Relaxed structures: YZr5Zn6

Films of YZr5Zn6 with (001) faces were cut to different thicknesses. Each has the bulk's composition, and bare surfaces. Indices refer to the conventional cell of the ordered crystal (Immm). On the cubic axes of the simpler crystal in which Y and Zr aren't told apart, (001) is of the type {110}. The in-plane lattice was held at the bulk's, and all atoms relaxed.

The (001) surface of YZr5Zn6 (Immm), 7.1 Å film, relaxed in r2SCAN:
12
Lattice="4.7492 0 0 0 6.7174 0 0 0 17.7803" pbc="T T F"
Zn 2.375 1.669 6.431
Zr 0 3.359 6.423
Zn 2.375 5.048 6.431
Zr 0 0 6.74
Zr 2.375 0 8.89
Zn 0 1.772 8.89
Y 2.375 3.359 8.89
Zn 0 4.945 8.89
Zr 0 0 11.04
Zn 2.375 1.669 11.349
Zn 2.375 5.048 11.349
Zr 0 3.359 11.357

The (001) surface of YZr5Zn6 (Immm), 7.1 Å film, relaxed in PBEsol:
12
Lattice="4.7027 0 0 0 6.648 0 0 0 17.7803" pbc="T T F"
Zn 2.351 1.644 6.443
Zn 2.351 5.004 6.443
Zr 0 3.324 6.524
Zr 0 0 6.753
Zr 2.351 0 8.89
Zn 0 1.724 8.89
Y 2.351 3.324 8.89
Zn 0 4.924 8.89
Zr 0 0 11.028
Zn 2.351 1.644 11.337
Zr 0 3.324 11.256
Zn 2.351 5.004 11.337

The (001) surface of YZr5Zn6 (Immm), 14.1 Å film, relaxed in r2SCAN:
24
Lattice="4.7492 0 0 0 6.7174 0 0 0 24.8352" pbc="T T F"
Zn 2.375 1.559 6.435
Zr 0 3.359 6.397
Zn 2.375 5.158 6.435
Zr 0 0 6.663
Y 2.375 3.359 8.79
Zr 2.375 0 8.942
Zn 0 1.721 8.881
Zn 0 4.996 8.881
Zr 0 0 11.164
Zn 2.375 1.734 11.264
Zr 0 3.359 11.327
Zn 2.375 4.983 11.264
Zr 2.375 0 13.508
Zn 0 1.624 13.571
Zn 0 5.093 13.571
Zr 2.375 3.359 13.671
Zr 0 3.359 15.893
Y 0 0 16.045
Zn 2.375 1.637 15.955
Zn 2.375 5.08 15.955
Zr 2.375 3.359 18.172
Zr 2.375 0 18.438
Zn 0 1.799 18.4
Zn 0 4.918 18.4

The (001) surface of YZr5Zn6 (Immm), 14.1 Å film, relaxed in PBEsol:
24
Lattice="4.7027 0 0 0 6.648 0 0 0 24.8352" pbc="T T F"
Zn 2.351 1.544 6.432
Zn 2.351 5.104 6.432
Zr 0 3.324 6.503
Zr 0 0 6.785
Y 2.351 3.324 8.793
Zr 2.351 0 8.963
Zn 0 1.723 8.961
Zn 0 4.925 8.961
Zr 0 0 11.179
Zn 2.351 1.729 11.245
Zn 2.351 4.919 11.245
Zr 0 3.324 11.364
Zr 2.351 0 13.471
Zn 0 1.595 13.591
Zn 0 5.053 13.591
Zr 2.351 3.324 13.656
Zn 2.351 1.601 15.874
Zr 0 3.324 15.872
Zn 2.351 5.047 15.874
Y 0 0 16.042
Zr 2.351 3.324 18.05
Zr 2.351 0 18.332
Zn 0 1.78 18.403
Zn 0 4.868 18.403

The (001) surface of YZr5Zn6 (Immm), 21.2 Å film, relaxed in r2SCAN:
36
Lattice="4.7492 0 0 0 6.7174 0 0 0 31.8902" pbc="T T F"
Zn 2.375 1.569 6.402
Zr 0 3.359 6.395
Zn 2.375 5.148 6.402
Zr 0 0 6.557
Zn 0 1.664 8.835
Y 2.375 3.359 8.775
Zn 0 5.053 8.835
Zr 2.375 0 8.898
Zr 0 0 11.188
Zn 2.375 1.704 11.244
Zr 0 3.359 11.226
Zn 2.375 5.013 11.244
Zr 2.375 0 13.535
Zn 0 1.701 13.534
Zn 0 5.017 13.534
Zr 2.375 3.359 13.608
Y 0 0 15.945
Zn 2.375 1.708 15.945
Zr 0 3.359 15.945
Zn 2.375 5.01 15.945
Zr 2.375 3.359 18.282
Zr 2.375 0 18.356
Zn 0 1.701 18.356
Zn 0 5.017 18.356
Zn 2.375 1.704 20.646
Zn 2.375 5.013 20.646
Zr 0 0 20.703
Zr 0 3.359 20.664
Zr 2.375 0 22.992
Zn 0 1.664 23.055
Y 2.375 3.359 23.115
Zn 0 5.053 23.055
Zr 0 0 25.333
Zn 2.375 1.569 25.488
Zr 0 3.359 25.495
Zn 2.375 5.148 25.488

The (001) surface of YZr5Zn6 (Immm), 21.2 Å film, relaxed in PBEsol:
36
Lattice="4.7027 0 0 0 6.648 0 0 0 31.8902" pbc="T T F"
Zn 2.351 1.573 6.446
Zn 2.351 5.075 6.446
Zr 0 3.324 6.544
Zr 0 0 6.679
Y 2.351 3.324 8.842
Zr 2.351 0 8.939
Zn 0 1.646 8.933
Zn 0 5.002 8.933
Zr 0 0 11.241
Zn 2.351 1.675 11.273
Zr 0 3.324 11.271
Zn 2.351 4.973 11.273
Zr 2.351 0 13.563
Zn 0 1.683 13.563
Zr 2.351 3.324 13.616
Zn 0 4.965 13.563
Y 0 0 15.945
Zn 2.351 1.699 15.945
Zr 0 3.324 15.945
Zn 2.351 4.949 15.945
Zr 2.351 0 18.327
Zn 0 1.683 18.327
Zr 2.351 3.324 18.275
Zn 0 4.965 18.327
Zr 0 0 20.649
Zn 2.351 1.675 20.617
Zr 0 3.324 20.619
Zn 2.351 4.973 20.617
Zr 2.351 0 22.951
Zn 0 1.646 22.957
Y 2.351 3.324 23.048
Zn 0 5.002 22.957
Zr 0 0 25.211
Zr 0 3.324 25.346
Zn 2.351 1.573 25.444
Zn 2.351 5.075 25.444
